Ba2Fe4S3Se3 (Amm2)

The starting structure is that of BaFe2S3 (Cmcm), with half of the S replaced by Se in one ordered arrangement.

Structure relaxed by PBEsol in the program GPAW. Also run on that structure: r2SCAN (VASP). Relaxed separately: the machine-learned potential SevenNet-l3i5.

Computing times, on virtual CPUs of a shared server
Method | k-points | One run
PBEsol (GPAW) | 6×5×5 | 2.4 min on 4 CPUs
r2SCAN (VASP) | 6×5×5 | not given
SevenNet-l3i5 | n/a | under 1 s on 1 CPU
One run is the wall time to compute the 12-atom cell from scratch, at fixed geometry with those k-points, plus any analysis of its bands, orbitals and charges, which differs between methods.

The density of states is a broadened average over interpolated bands, and can be 20% or more from the value at the Fermi level itself. The properties listed below are for a state without spin. A further run found that under PBEsol a magnetic state lies lower, so the missing moment comes from the set-up and isn't that functional's prediction. The formation energy's elemental references include the S8 molecule. The k-mesh alone can make changes of about 3% in the density of states, so its trend here is hardly resolved.

data_Ba2Fe4S3Se3
_symmetry_space_group_name_H-M 'Amm2'
_symmetry_Int_Tables_number 38
_cell_length_a 5.228
_cell_length_b 8.771
_cell_length_c 10.635
_cell_angle_alpha 90
_cell_angle_beta 90
_cell_angle_gamma 90
loop_
_atom_site_label
_atom_site_fract_x
_atom_site_fract_y
_atom_site_fract_z
S1 0 0.2918 0.1089
S2 0 0 0.8897
Fe1 0.2436 0.1449 0.0006
Se1 0.5 0.2051 0.3822
Se2 0.5 0 0.1255
Ba1 0.5 0 0.6777
Ba2 0 0 0.3225

At 0 K, SevenNet-l3i5 finds no imaginary vibration in a supercell of 24 atoms.

Property | PBEsol | SevenNet-l3i5 | r2SCAN
Formation energy (eV/atom) | −0.929 | −0.916 | n/a
Volume per atom (Å³) | 20.32 | 21.51 | n/a
Bulk modulus (GPa) | n/a | 45 | n/a
Density of states within 0.4 eV of E_F (states/eV per atom) | 0.68 | n/a | 0.54

It has no band gap in PBEsol, and the states at the Fermi level are mainly Fe d.